Relaxed structures: IrCo

The outermost plane of Co on both faces of a (010) film of IrCo was replaced by Ni, Ru or Pt. The film has 16 atoms in its cell. They relaxed, at the in-plane lattice that an earlier step gave it.

A (010) film of IrCo, about 8 Å thick ({0001} on the underlying hexagonal axes), spin-polarized, relaxed in PBEsol:
16
Lattice="5.1567 0 0 0 4.5289 0 0 0 19.2789" pbc="T T F"
Ir 1.908 0.4 6.533
Co 4.509 0.372 6.55
Co 3.226 2.636 6.55
Ir 0.671 2.664 6.533
Co 1.936 1.89 8.6
Ir 4.505 1.855 8.59
Ir 3.23 4.119 8.59
Co 0.642 4.155 8.6
Ir 1.927 0.41 10.689
Co 4.514 0.374 10.679
Co 3.221 2.638 10.679
Ir 0.651 2.674 10.689
Co 1.93 1.893 12.729
Ir 4.486 1.864 12.746
Ir 3.249 4.129 12.746
Co 0.648 4.157 12.729

A (010) film of IrCo, about 8 Å thick ({0001} on the underlying hexagonal axes), spin-polarized, relaxed in r2SCAN (doubtful):
16
Lattice="5.1567 0 0 0 4.5289 0 0 0 19.2789" pbc="T T F"
Ir 1.905 0.388 6.465
Co 4.508 0.361 6.502
Co 3.227 2.626 6.502
Ir 0.673 2.653 6.465
Co 1.929 1.898 8.561
Ir 4.513 1.883 8.57
Ir 3.222 4.148 8.57
Co 0.649 4.163 8.561
Ir 1.935 0.381 10.709
Co 4.508 0.366 10.718
Ir 0.644 2.646 10.709
Co 3.227 2.63 10.718
Co 1.929 1.903 12.777
Ir 4.484 1.876 12.814
Ir 3.251 4.141 12.814
Co 0.649 4.168 12.777

A (010) film of IrCo, about 8 Å thick ({0001} on the underlying hexagonal axes), with Ni for the outermost Co, spin-polarized, relaxed in PBEsol:
16
Lattice="5.1567 0 0 0 4.5289 0 0 0 19.2142" pbc="T T F"
Ir 1.892 0.407 6.514
Ni 4.498 0.384 6.492
Ni 3.237 2.649 6.492
Ir 0.687 2.671 6.514
Co 1.942 1.894 8.591
Ir 4.501 1.857 8.561
Ir 3.234 4.122 8.561
Co 0.636 4.158 8.591
Co 4.52 0.371 10.623
Co 3.215 2.635 10.623
Ir 1.923 0.407 10.653
Ir 0.656 2.672 10.653
Ni 1.919 1.88 12.722
Ir 4.47 1.858 12.7
Ni 0.659 4.145 12.722
Ir 3.265 4.122 12.7

A (010) film of IrCo, about 8 Å thick ({0001} on the underlying hexagonal axes), with Ni for the outermost Co, spin-polarized, relaxed in r2SCAN (doubtful):
16
Lattice="5.1567 0 0 0 4.5289 0 0 0 19.2142" pbc="T T F"
Ir 1.903 0.397 6.461
Ni 4.499 0.383 6.453
Ni 3.236 2.648 6.453
Ir 0.675 2.661 6.461
Ir 4.512 1.874 8.54
Ir 3.223 4.138 8.54
Co 1.941 1.892 8.558
Co 0.638 4.157 8.558
Ir 1.934 0.391 10.674
Co 4.519 0.372 10.656
Co 3.216 2.637 10.656
Ir 0.644 2.655 10.674
Ni 1.92 1.881 12.761
Ir 4.481 1.868 12.753
Ni 0.658 4.146 12.761
Ir 3.254 4.132 12.753

A (010) film of IrCo, about 8 Å thick ({0001} on the underlying hexagonal axes), with Ru for the outermost Co, spin-polarized, relaxed in PBEsol:
16
Lattice="5.1567 0 0 0 4.5289 0 0 0 19.2142" pbc="T T F"
Ir 1.925 0.394 6.466
Ru 4.52 0.367 6.461
Ru 3.215 2.631 6.461
Ir 0.654 2.658 6.466
Co 1.934 1.89 8.562
Ir 4.508 1.859 8.567
Ir 3.227 4.124 8.567
Co 0.644 4.154 8.562
Ir 1.93 0.405 10.648
Ir 0.648 2.67 10.648
Co 4.513 0.375 10.652
Co 3.222 2.639 10.652
Ir 4.503 1.87 12.748
Ir 3.232 4.135 12.748
Ru 1.942 1.897 12.753
Ru 0.636 4.162 12.753

A (010) film of IrCo, about 8 Å thick ({0001} on the underlying hexagonal axes), with Ru for the outermost Co, spin-polarized, relaxed in r2SCAN (doubtful):
16
Lattice="5.1567 0 0 0 4.5289 0 0 0 19.2142" pbc="T T F"
Ir 1.927 0.393 6.405
Ru 4.528 0.369 6.435
Ru 3.207 2.634 6.435
Ir 0.651 2.657 6.405
Ir 4.516 1.875 8.535
Ir 3.219 4.14 8.535
Co 1.916 1.894 8.555
Co 0.662 4.158 8.555
Ir 1.937 0.389 10.679
Co 4.494 0.371 10.66
Co 3.241 2.635 10.66
Ir 0.641 2.653 10.679
Ru 1.95 1.895 12.779
Ir 4.506 1.872 12.81
Ir 3.229 4.136 12.81
Ru 0.629 4.16 12.779

A (010) film of IrCo, about 8 Å thick ({0001} on the underlying hexagonal axes), with Pt for the outermost Co, spin-polarized, relaxed in PBEsol:
16
Lattice="5.1567 0 0 0 4.5289 0 0 0 19.2142" pbc="T T F"
Pt 4.519 0.397 6.25
Pt 3.216 2.661 6.25
Ir 1.908 0.415 6.469
Ir 0.671 2.679 6.469
Co 1.937 1.892 8.581
Ir 4.516 1.868 8.58
Ir 3.219 4.132 8.58
Co 0.641 4.157 8.581
Ir 1.938 0.397 10.634
Co 4.516 0.372 10.634
Co 3.219 2.637 10.634
Ir 0.641 2.661 10.634
Ir 4.486 1.85 12.745
Ir 3.249 4.114 12.745
Pt 1.941 1.868 12.965
Pt 0.638 4.132 12.965

A (010) film of IrCo, about 8 Å thick ({0001} on the underlying hexagonal axes), with Pt for the outermost Co, spin-polarized, relaxed in r2SCAN (doubtful):
16
Lattice="5.1567 0 0 0 4.5289 0 0 0 19.2142" pbc="T T F"
Pt 4.523 0.348 6.209
Pt 3.212 2.612 6.209
Ir 1.912 0.364 6.42
Ir 0.666 2.628 6.42
Co 1.942 1.889 8.538
Co 0.636 4.153 8.538
Ir 4.519 1.876 8.575
Ir 3.216 4.14 8.575
Ir 1.94 0.388 10.639
Ir 0.638 2.653 10.639
Co 4.521 0.375 10.676
Co 3.214 2.64 10.676
Ir 4.49 1.901 12.794
Ir 3.245 4.165 12.794
Pt 1.945 1.916 13.005
Pt 0.634 4.181 13.005
